Trigonal Li2NbBiO6 from first principles

This crystal was built from LiNbO3 (R-3c) by making a 2 + 2 superlattice of Nb and Bi (0001) planes.

Method
Quantum ESPRESSO relaxed the cell in PBE, with GBRV 1.5 ultrasoft PBE pseudopotentials, cutoffs of 45 Ry for the orbitals and 360 Ry for the density, and Gaussian smearing of 0.02 eV. That geometry also served for the hybrid HSE06@PBE (GPAW) and r2SCAN+rVV10 (VASP). A copy was also relaxed with the machine-learned potential SevenNet-0.

Computing times, on virtual CPUs of a shared server
Method | k-points | One run
PBE (Quantum ESPRESSO) | 5×5×5 | 2.6 min on 6 CPUs
r2SCAN+rVV10 (VASP) | 5×5×5 | not given
HSE06@PBE (GPAW) | 3×3×3 | not given
SevenNet-0 | n/a | 1.7 s on 1 CPU
One run is the wall time to compute the 20-atom cell from scratch, at fixed geometry with those k-points, plus any analysis of its bands, orbitals and charges, which differs between methods.

A machine-learned potential finds that this structure, once disturbed, distorts and gains at least 6 meV per atom. Spin-orbit coupling is left out of the properties listed below, though the crystal holds Bi. In PBE, the valence edge lies off the points of symmetry and was only roughly located, which at times puts the hole mass 10% or more off.

Structure
Trigonal, R32 (No. 155, hexagonal axes), with a = 5.302 Å, c = 28.537 Å
Li 3b (0, 0, 1/2), 3a (0, 0, 0), 6c (0, 0, 0.2691)
O 18f (0.3046, 0.3398, 0.0793), 9e (0, 0.3476, 1/2), 9d (0, 0.3916, 0)
Bi 6c (0, 0, 0.1241)
Nb 6c (0, 0, 0.3753)

Li has 3 O at 1.84 to 2.08 Å; Nb has 6 O at 1.97 to 2.03 Å; Bi has 6 O at 2.11 to 2.14 Å.

Stability
At 0 K, SevenNet-0 finds it unstable, with imaginary vibration at the zone centre (down to 142i cm⁻¹).

Properties
Band gap (eV): PBE gives 1.27, HSE06@PBE gives 2.49, r2SCAN+rVV10 gives 1.57
Formation energy (eV/atom): PBE gives −1.864, SevenNet-0 gives −1.841
Volume per atom (Å³): PBE gives 11.58, SevenNet-0 gives 11.85
Harmonic-mean electron mass (m_e): PBE gives 0.606
Harmonic-mean hole mass (m_e): PBE gives 4.69

In PBE the gap is nearly direct in this ordered cell; the valence edge is mainly O p; the conduction edge is mainly O p and Bi s.